Relaxed structures: YInN2

One point defect at a time was put into YInN2: N vacancy (next to 4 In and 2 Y); N vacancy (next to 2 In and 4 Y); Y vacancy. The perfect cell has 32 atoms. Its lattice was held, and the atoms relaxed.

A neutral Y vacancy in YInN2 (P4/mmm), 32-atom cell, relaxed in PBEsol (VASP):
{"group": "I4/mmm", "cell": {"a": 9.538, "c": 9.54}, "sites": [["In", "16n", 0, 0.2463, 0.2473], ["N", "4d", 0, 0.5, 0.25], ["N", "4e", 0, 0, 0.2585], ["N", "8f", 0.25, 0.25, 0.25], ["N", "8i", 0, 0.2636, 0], ["N", "8j", 0, 0.2493, 0.5], ["Y", "2b", 0, 0, 0.5], ["Y", "4c", 0, 0.5, 0], ["Y", "8h", 0.2425, 0.2425, 0]]}
